Monoclinic GeZn2O3 from first principles

This crystal was modelled from CdZn2O3 (C2; itself made from ZnO by substitution) by replacing Cd by Ge.

The geometry is from PBE (VASP, 520 eV cutoff) under symmetry constraints. Values from the machine-learned potential MACE-MPA-0 follow a separate relaxation.

Computing times, on virtual CPUs of a shared server
Method | k-points | One run
PBE (VASP) | 6×6×4 | 3 min on 2 CPUs
MACE-MPA-0 | n/a | under 1 s on 1 CPU
One run is the wall time to compute the 12-atom cell from scratch, at fixed geometry with those k-points, plus any analysis of its bands, orbitals and charges, which differs between methods.

The cell's proportions changed by 27% as it relaxed. In PBE, the conduction edge lies off the points of symmetry and was only roughly located, which at times puts the electron mass 10% or more off.

Property | Method and value
Band gap (eV) | PBE gives 1.98
Formation energy (eV/atom) | PBE gives −1.260, MACE-MPA-0 gives −1.375
Volume per atom (Å³) | PBE gives 12.81, MACE-MPA-0 gives 12.88
Bulk modulus (GPa) | MACE-MPA-0 gives 102
Harmonic-mean electron mass (m_e) | PBE gives 0.809
Harmonic-mean hole mass (m_e) | PBE gives 1.81

In PBE the gap is indirect.

At 0 K, MACE-MPA-0 finds no imaginary vibration at the zone centre.

The crystal is monoclinic, C2 (No. 5), with a = 10.548 Å, b = 4.535 Å, c = 6.455 Å, β = 95.5°. Its sites are O 4c (0.1512, 0.419, 0.562), 4c (0.3619, 0.876, 0.014), 4c (0.0317, 0.944, 0.257); Zn 4c (0.1976, 0.213, 0.284), 2a (0, 0.669, 0), 2b (0, 0.678, 1/2); Ge 4c (0.1415, 0.123, 0.768).